Tetragonal InGa3N2As2 from first principles

InGa3N2As2 was built from InGa3P2As2 (P-4m2; itself made from GaAs by substitution) by replacing P by N.

VASP relaxed the cell in r2SCAN, with PBE PAW potentials (N, Ga_d, As, In_d), a 520 eV cutoff, Gaussian smearing of 0.1 eV. A copy was also relaxed with PBEsol (VASP) and the machine-learned potential PET-OMat-S.

Computing times, on virtual CPUs of a shared Intel Xeon server
Method | k-points | One run
r2SCAN (VASP) | 10×10×3 | 5.2 min on 1 CPU
PBEsol (VASP) | 10×10×3 | 2.4 min on 1 CPU
rMS-RPBEl (VASP) | 10×10×3 | 5 min on 1 CPU
HSE06 (VASP) | 10×10×4 | 34 min on 16 CPUs
PET-OMat-S | n/a | under 1 s on 1 CPU
One run is the wall time to compute the 8-atom cell from scratch, at fixed geometry with those k-points, plus any analysis of its bands, orbitals and charges, which differs between methods. HSE06 (VASP) takes its exact exchange from every second k-point along each axis.

The density of states is a broadened average over interpolated bands, and can be 20% or more from the value at the Fermi level itself.

data_InGa3N2As2
_symmetry_space_group_name_H-M 'P-4m2'
_symmetry_Int_Tables_number 115
_cell_length_a 3.696
_cell_length_b 3.696
_cell_length_c 10.204
_cell_angle_alpha 90
_cell_angle_beta 90
_cell_angle_gamma 90
loop_
_atom_site_label
_atom_site_fract_x
_atom_site_fract_y
_atom_site_fract_z
N1 0 0.5 0.0856
Ga1 0 0 0.1819
Ga2 0.5 0.5 0
As1 0.5 0 0.3285
In1 0.5 0.5 0.5

At 0 K, PET-OMat-S finds no imaginary vibration in a supercell of 32 atoms.

Property | Method and value
Formation energy (eV/atom) | r2SCAN gives −0.187, PBEsol gives −0.102, PET-OMat-S gives −0.072
Volume per atom (Å³) | r2SCAN gives 17.42, PBEsol gives 17.32, PET-OMat-S gives 18.09
Bulk modulus (GPa) | PET-OMat-S gives 88
Density of states within 0.4 eV of E_F (states/eV per atom) | r2SCAN gives 0.07, PBEsol gives 0.09

It has no band gap in r2SCAN, and the states at the Fermi level are mainly As p. It has none in HSE06 either.